Relaxed structures: Y2ScZn

One point defect at a time was put into Y2ScZn: Sc vacancy; Zn interstitial; C interstitial. The perfect cell has 32 atoms. Its lattice was held, and the atoms relaxed.

Y2ScZn (P4mm), relaxed in PBEsol:
{"group": "P4mm", "cell": {"a": 3.424, "c": 8.378}, "sites": [["Sc", "1a", 0, 0, 0.4022], ["Y", "1a", 0, 0, 0.9995], ["Y", "1b", 0.5, 0.5, 0.6862], ["Zn", "1b", 0.5, 0.5, 0.227]]}

A neutral Sc vacancy in Y2ScZn (P4mm), 32-atom cell, relaxed in r2SCAN:
{"group": "I4mm", "cell": {"a": 9.808, "c": 17.297}, "sites": [["Sc", "2a", 0, 0, 0.8003], ["Sc", "4b", 0, 0.5, 0.3067], ["Sc", "8c", 0.2424, 0.2424, 0.8036], ["Y", "2a", 0, 0, 0.0032], ["Y", "2a", 0, 0, 0.495], ["Y", "4b", 0, 0.5, 0.4976], ["Y", "8c", 0.2461, 0.2461, 0.4972], ["Y", "8d", 0, 0.2503, 0.6594], ["Y", "8d", 0, 0.2542, 0.1606], ["Zn", "8d", 0, 0.2164, 0.3707], ["Zn", "8d", 0, 0.2432, 0.8921]]}

A neutral Sc vacancy in Y2ScZn (P4mm), 32-atom cell, relaxed in PBEsol:
{"group": "I4mm", "cell": {"a": 9.684, "c": 16.756}, "sites": [["Sc", "2a", 0, 0, 0.7975], ["Sc", "4b", 0, 0.5, 0.3048], ["Sc", "8c", 0.2419, 0.2419, 0.8012], ["Y", "2a", 0, 0, 0.0044], ["Y", "2a", 0, 0, 0.5009], ["Y", "4b", 0, 0.5, 0.4996], ["Y", "8c", 0.246, 0.246, 0.4996], ["Y", "8d", 0, 0.2517, 0.6586], ["Y", "8d", 0, 0.2524, 0.1605], ["Zn", "8d", 0, 0.2129, 0.3703], ["Zn", "8d", 0, 0.2435, 0.8922]]}

A neutral Zn interstitial in Y2ScZn (P4mm), 32-atom cell, relaxed in r2SCAN:
{"group": "I4mm", "cell": {"a": 9.808, "c": 17.297}, "sites": [["Sc", "2a", 0, 0, 0.0462], ["Sc", "2a", 0, 0, 0.5468], ["Sc", "4b", 0, 0.5, 0.0536], ["Sc", "8c", 0.2499, 0.2499, 0.055], ["Y", "2a", 0, 0, 0.2474], ["Y", "2a", 0, 0, 0.7199], ["Y", "4b", 0, 0.5, 0.2458], ["Y", "8c", 0.2424, 0.2424, 0.7538], ["Y", "8d", 0, 0.2418, 0.4091], ["Y", "8d", 0, 0.2759, 0.9117], ["Zn", "2a", 0, 0, 0.8745], ["Zn", "8d", 0, 0.2466, 0.1373], ["Zn", "8d", 0, 0.2565, 0.6347]]}

A neutral Zn interstitial in Y2ScZn (P4mm), 32-atom cell, relaxed in PBEsol:
{"group": "I4mm", "cell": {"a": 9.684, "c": 16.756}, "sites": [["Sc", "2a", 0, 0, 0.0471], ["Sc", "2a", 0, 0, 0.5437], ["Sc", "4b", 0, 0.5, 0.0515], ["Sc", "8c", 0.2496, 0.2496, 0.0522], ["Y", "2a", 0, 0, 0.2511], ["Y", "2a", 0, 0, 0.7195], ["Y", "4b", 0, 0.5, 0.2483], ["Y", "8c", 0.2421, 0.2421, 0.7558], ["Y", "8d", 0, 0.2431, 0.4079], ["Y", "8d", 0, 0.2766, 0.9116], ["Zn", "2a", 0, 0, 0.8768], ["Zn", "8d", 0, 0.2477, 0.1389], ["Zn", "8d", 0, 0.2569, 0.6342]]}

A neutral C interstitial in Y2ScZn (P4mm), 32-atom cell, relaxed in r2SCAN:
{"group": "I4mm", "cell": {"a": 9.808, "c": 17.297}, "sites": [["C", "2a", 0, 0, 0.9097], ["Sc", "2a", 0, 0, 0.0389], ["Sc", "2a", 0, 0, 0.553], ["Sc", "4b", 0, 0.5, 0.0537], ["Sc", "8c", 0.2445, 0.2445, 0.5528], ["Y", "2a", 0, 0, 0.2438], ["Y", "2a", 0, 0, 0.7612], ["Y", "4b", 0, 0.5, 0.245], ["Y", "8c", 0.2451, 0.2451, 0.2449], ["Y", "8d", 0, 0.2465, 0.4066], ["Y", "8d", 0, 0.2493, 0.908], ["Zn", "8d", 0, 0.244, 0.1299], ["Zn", "8d", 0, 0.245, 0.6419]]}

A neutral C interstitial in Y2ScZn (P4mm), 32-atom cell, relaxed in PBEsol:
{"group": "I4mm", "cell": {"a": 9.684, "c": 16.756}, "sites": [["C", "2a", 0, 0, 0.9085], ["Sc", "2a", 0, 0, 0.0394], ["Sc", "2a", 0, 0, 0.55], ["Sc", "4b", 0, 0.5, 0.0515], ["Sc", "8c", 0.2447, 0.2447, 0.5506], ["Y", "2a", 0, 0, 0.2478], ["Y", "2a", 0, 0, 0.7602], ["Y", "4b", 0, 0.5, 0.2474], ["Y", "8c", 0.2452, 0.2452, 0.2472], ["Y", "8d", 0, 0.2465, 0.4064], ["Y", "8d", 0, 0.2498, 0.907], ["Zn", "8d", 0, 0.2453, 0.1311], ["Zn", "8d", 0, 0.2462, 0.6418]]}
